Relaxed structures: TaVTe8

Biaxial strain was applied to TaVTe8 in the (110) plane. Positive strain is tensile. The atoms and the rest of the lattice relaxed, so that the only stress is the imposed one.

TaVTe8 (P422), spin-polarized, relaxed in PBE (VASP):
{"group": "P422", "cell": {"a": 6.572, "c": 6.907}, "sites": [["Ta", "1b", 0, 0, 0.5], ["Te", "8p", 0.1396, 0.3183, 0.2442], ["V", "1a", 0, 0, 0]]}

TaVTe8 (P422), +1.2% biaxial strain in the (110) plane, spin-polarized, relaxed in PBE (VASP):
{"group": "C222", "cell": {"a": 9.245, "b": 9.405, "c": 6.989}, "sites": [["Ta", "2d", 0, 0, 0.5], ["Te", "8l", 0.0892, 0.2259, 0.7555], ["Te", "8l", 0.2291, 0.0895, 0.2446], ["V", "2a", 0, 0, 0]]}

TaVTe8 (P422), +2.4% biaxial strain in the (110) plane, spin-polarized, relaxed in PBE (VASP):
{"group": "C222", "cell": {"a": 9.207, "b": 9.517, "c": 7.072}, "sites": [["Ta", "2d", 0, 0, 0.5], ["Te", "8l", 0.0891, 0.2228, 0.755], ["Te", "8l", 0.2291, 0.0896, 0.245], ["V", "2a", 0, 0, 0]]}

TaVTe8 (P422), +3.6% biaxial strain in the (110) plane, spin-polarized, relaxed in PBE (VASP):
{"group": "C222", "cell": {"a": 9.172, "b": 9.629, "c": 7.154}, "sites": [["Ta", "2d", 0, 0, 0.5], ["Te", "8l", 0.089, 0.2198, 0.7546], ["Te", "8l", 0.2289, 0.0896, 0.2456], ["V", "2a", 0, 0, 0]]}

TaVTe8 (P422), +3.6% biaxial strain in the (110) plane, other dimensions held, spin-polarized, relaxed in PBE (VASP):
{"group": "C222", "cell": {"a": 9.294, "b": 9.629, "c": 7.154}, "sites": [["Ta", "2d", 0, 0, 0.5], ["Te", "8l", 0.0895, 0.2196, 0.7545], ["Te", "8l", 0.226, 0.09, 0.2457], ["V", "2a", 0, 0, 0]]}
